Relaxed structures: NiS

Hydrostatic pressure was applied to NiS. The atoms and the lattice relaxed at each pressure.

NiS (P63/mmc), at 5 GPa, relaxed in PBEsol (our DFT code):
{"group": "P6_3/mmc", "cell": {"a": 3.373, "c": 5.021}, "sites": [["Ni", "2a", 0, 0, 0], ["S", "2d", "1/3", "2/3", 0.75]]}

NiS (P63/mmc), at 5 GPa, relaxed in r2SCAN (our DFT code):
{"group": "P6_3/mmc", "cell": {"a": 3.38, "c": 5.154}, "sites": [["Ni", "2a", 0, 0, 0], ["S", "2d", "1/3", "2/3", 0.75]]}

NiS (P63/mmc), at 5 GPa, relaxed in LDA (SIESTA):
{"group": "P6_3/mmc", "cell": {"a": 3.35, "c": 5.007}, "sites": [["Ni", "2a", 0, 0, 0], ["S", "2d", "1/3", "2/3", 0.75]]}

NiS (P63/mmc), at 10 GPa, relaxed in PBEsol (our DFT code):
{"group": "P6_3/mmc", "cell": {"a": 3.345, "c": 4.978}, "sites": [["Ni", "2a", 0, 0, 0], ["S", "2d", "1/3", "2/3", 0.75]]}

NiS (P63/mmc), at 10 GPa, relaxed in r2SCAN (our DFT code):
{"group": "P6_3/mmc", "cell": {"a": 3.35, "c": 5.103}, "sites": [["Ni", "2a", 0, 0, 0], ["S", "2d", "1/3", "2/3", 0.75]]}

NiS (P63/mmc), at 10 GPa, relaxed in LDA (SIESTA):
{"group": "P6_3/mmc", "cell": {"a": 3.324, "c": 4.966}, "sites": [["Ni", "2a", 0, 0, 0], ["S", "2d", "1/3", "2/3", 0.75]]}

NiS (P63/mmc), at 15 GPa, relaxed in PBEsol (our DFT code):
{"group": "P6_3/mmc", "cell": {"a": 3.319, "c": 4.939}, "sites": [["Ni", "2a", 0, 0, 0], ["S", "2d", "1/3", "2/3", 0.75]]}

NiS (P63/mmc), at 15 GPa, relaxed in PBE (VASP):
{"group": "P6_3/mmc", "cell": {"a": 3.35, "c": 5.033}, "sites": [["Ni", "2a", 0, 0, 0], ["S", "2d", "1/3", "2/3", 0.75]]}

NiS (P63/mmc), at 15 GPa, relaxed in r2SCAN (our DFT code):
{"group": "P6_3/mmc", "cell": {"a": 3.324, "c": 5.057}, "sites": [["Ni", "2a", 0, 0, 0], ["S", "2d", "1/3", "2/3", 0.75]]}

NiS (P63/mmc), at 15 GPa, relaxed in LDA (SIESTA):
{"group": "P6_3/mmc", "cell": {"a": 3.301, "c": 4.928}, "sites": [["Ni", "2a", 0, 0, 0], ["S", "2d", "1/3", "2/3", 0.75]]}
